Relaxed structures: SrHfP2O8

In SrHfP2O8, every Hf atom was replaced by Ti, Zr or Sn. Each began in the structure of SrHfP2O8, and the atoms and the lattice relaxed within its symmetry.

SrHfP2O8 (P-3), relaxed in BLYP (VASP):
{"group": "P-3", "cell": {"a": 5.304, "c": 7.307}, "sites": [["Hf", "1b", 0, 0, 0.5], ["O", "2d", "1/3", "2/3", 0.0374], ["O", "6g", 0.1731, 0.3491, 0.321], ["P", "2d", "1/3", "2/3", 0.2447], ["Sr", "1a", 0, 0, 0]]}

SrHfP2O8 (P-3), relaxed in vdW-DF3-opt1 (Quantum ESPRESSO) (doubtful: this method may have relaxed the cell to another structure than the given one):
{"group": "P-3", "cell": {"a": 5.083, "c": 7.154}, "sites": [["Hf", "1b", 0, 0, 0.5], ["O", "2d", "1/3", "2/3", 0.0285], ["O", "6g", 0.0962, 0.3483, 0.3178], ["P", "2d", "1/3", "2/3", 0.2401], ["Sr", "1a", 0, 0, 0]]}

SrHfP2O8 (P-3), relaxed in r2SCAN (VASP):
{"group": "P-3", "cell": {"a": 5.213, "c": 7.051}, "sites": [["Hf", "1b", 0, 0, 0.5], ["O", "2d", "1/3", "2/3", 0.0249], ["O", "6g", 0.1622, 0.3487, 0.3166], ["P", "2d", "1/3", "2/3", 0.2373], ["Sr", "1a", 0, 0, 0]]}

SrHfP2O8 (P-3), relaxed in HSE06 (our DFT code):
{"group": "P-3", "cell": {"a": 5.23, "c": 7.148}, "sites": [["Hf", "1b", 0, 0, 0.5], ["O", "2d", "1/3", "2/3", 0.0306], ["O", "6g", 0.1669, 0.349, 0.3175], ["P", "2d", "1/3", "2/3", 0.2399], ["Sr", "1a", 0, 0, 0]]}

SrHfP2O8 (P-3), relaxed in HISS+SOC (our DFT code):
{"group": "P-3", "cell": {"a": 5.21, "c": 7.105}, "sites": [["Hf", "1b", 0, 0, 0.5], ["O", "2d", "1/3", "2/3", 0.0295], ["O", "6g", 0.1709, 0.3494, 0.3167], ["P", "2d", "1/3", "2/3", 0.2389], ["Sr", "1a", 0, 0, 0]]}

SrTiP2O8 (P-3), relaxed in BLYP (VASP):
{"group": "P-3", "cell": {"a": 5.136, "c": 7.246}, "sites": [["O", "2d", "1/3", "2/3", 0.0508], ["O", "6g", 0.1183, 0.3426, 0.3338], ["P", "2d", "1/3", "2/3", 0.2605], ["Sr", "1a", 0, 0, 0], ["Ti", "1b", 0, 0, 0.5]]}

SrTiP2O8 (P-3), relaxed in vdW-DF3-opt1 (Quantum ESPRESSO):
{"group": "P-3", "cell": {"a": 4.92, "c": 7.057}, "sites": [["O", "2d", "1/3", "2/3", 0.042], ["O", "6g", 0.0738, 0.3414, 0.332], ["P", "2d", "1/3", "2/3", 0.2571], ["Sr", "1a", 0, 0, 0], ["Ti", "1b", 0, 0, 0.5]]}

SrTiP2O8 (P-3), relaxed in r2SCAN (VASP):
{"group": "P-3", "cell": {"a": 4.949, "c": 7.114}, "sites": [["O", "2d", "1/3", "2/3", 0.0484], ["O", "6g", 0.086, 0.3434, 0.3335], ["P", "2d", "1/3", "2/3", 0.2597], ["Sr", "1a", 0, 0, 0], ["Ti", "1b", 0, 0, 0.5]]}

SrTiP2O8 (P-3), relaxed in HSE06 (our DFT code):
{"group": "P-3", "cell": {"a": 4.998, "c": 7.144}, "sites": [["O", "2d", "1/3", "2/3", 0.0513], ["O", "6g", 0.101, 0.342, 0.3349], ["P", "2d", "1/3", "2/3", 0.2614], ["Sr", "1a", 0, 0, 0], ["Ti", "1b", 0, 0, 0.5]]}

SrTiP2O8 (P-3), relaxed in HISS+SOC (our DFT code):
{"group": "P-3", "cell": {"a": 4.981, "c": 7.087}, "sites": [["O", "2d", "1/3", "2/3", 0.0497], ["O", "6g", 0.1038, 0.3422, 0.3343], ["P", "2d", "1/3", "2/3", 0.2602], ["Sr", "1a", 0, 0, 0], ["Ti", "1b", 0, 0, 0.5]]}

SrZrP2O8 (started in P-3), unstable to distortion according to a learned potential, relaxed in BLYP (VASP):
{"group": "P-3m1", "cell": {"a": 5.328, "c": 7.315}, "sites": [["O", "2d", "1/3", "2/3", 0.035], ["O", "6i", 0.1752, 0.3504, 0.3186], ["P", "2d", "1/3", "2/3", 0.242], ["Sr", "1a", 0, 0, 0], ["Zr", "1b", 0, 0, 0.5]]}

SrZrP2O8 (P-3), unstable to distortion according to a learned potential, relaxed in vdW-DF3-opt1 (Quantum ESPRESSO) (doubtful: this method may have relaxed the cell to another structure than the given one):
{"group": "P-3", "cell": {"a": 5.113, "c": 7.149}, "sites": [["O", "2d", "1/3", "2/3", 0.0253], ["O", "6g", 0.1008, 0.3491, 0.3153], ["P", "2d", "1/3", "2/3", 0.237], ["Sr", "1a", 0, 0, 0], ["Zr", "1b", 0, 0, 0.5]]}

SrZrP2O8 (P-3), unstable to distortion according to a learned potential, relaxed in r2SCAN (VASP):
{"group": "P-3", "cell": {"a": 5.237, "c": 7.078}, "sites": [["O", "2d", "1/3", "2/3", 0.0227], ["O", "6g", 0.1625, 0.3502, 0.3137], ["P", "2d", "1/3", "2/3", 0.2343], ["Sr", "1a", 0, 0, 0], ["Zr", "1b", 0, 0, 0.5]]}

SrZrP2O8 (P-3), unstable to distortion according to a learned potential, relaxed in HSE06 (our DFT code):
{"group": "P-3", "cell": {"a": 5.242, "c": 7.152}, "sites": [["O", "2d", "1/3", "2/3", 0.0294], ["O", "6g", 0.1747, 0.3496, 0.3164], ["P", "2d", "1/3", "2/3", 0.2385], ["Sr", "1a", 0, 0, 0], ["Zr", "1b", 0, 0, 0.5]]}

SrZrP2O8 (P-3), unstable to distortion according to a learned potential, relaxed in HISS+SOC (our DFT code):
{"group": "P-3", "cell": {"a": 5.22, "c": 7.111}, "sites": [["O", "2d", "1/3", "2/3", 0.0283], ["O", "6g", 0.1739, 0.3501, 0.3155], ["P", "2d", "1/3", "2/3", 0.2374], ["Sr", "1a", 0, 0, 0], ["Zr", "1b", 0, 0, 0.5]]}

SrSnP2O8 (P-3), relaxed in BLYP (VASP):
{"group": "P-3", "cell": {"a": 5.014, "c": 7.7}, "sites": [["O", "2d", "1/3", "2/3", 0.0643], ["O", "6g", 0.0703, 0.3475, 0.3279], ["P", "2d", "1/3", "2/3", 0.2621], ["Sn", "1b", 0, 0, 0.5], ["Sr", "1a", 0, 0, 0]]}

SrSnP2O8 (P-3), relaxed in vdW-DF3-opt1 (Quantum ESPRESSO):
{"group": "P-3", "cell": {"a": 4.841, "c": 7.421}, "sites": [["O", "2d", "1/3", "2/3", 0.0511], ["O", "6g", 0.0462, 0.3464, 0.3244], ["P", "2d", "1/3", "2/3", 0.2558], ["Sn", "1b", 0, 0, 0.5], ["Sr", "1a", 0, 0, 0]]}

SrSnP2O8 (P-3), relaxed in HSE06 (our DFT code):
{"group": "P-3", "cell": {"a": 4.902, "c": 7.53}, "sites": [["O", "2d", "1/3", "2/3", 0.0624], ["O", "6g", 0.0653, 0.3473, 0.3296], ["P", "2d", "1/3", "2/3", 0.2621], ["Sn", "1b", 0, 0, 0.5], ["Sr", "1a", 0, 0, 0]]}

SrSnP2O8 (P-3), relaxed in HISS+SOC (our DFT code):
{"group": "P-3", "cell": {"a": 4.895, "c": 7.45}, "sites": [["O", "2d", "1/3", "2/3", 0.0603], ["O", "6g", 0.0701, 0.3474, 0.3295], ["P", "2d", "1/3", "2/3", 0.2609], ["Sn", "1b", 0, 0, 0.5], ["Sr", "1a", 0, 0, 0]]}
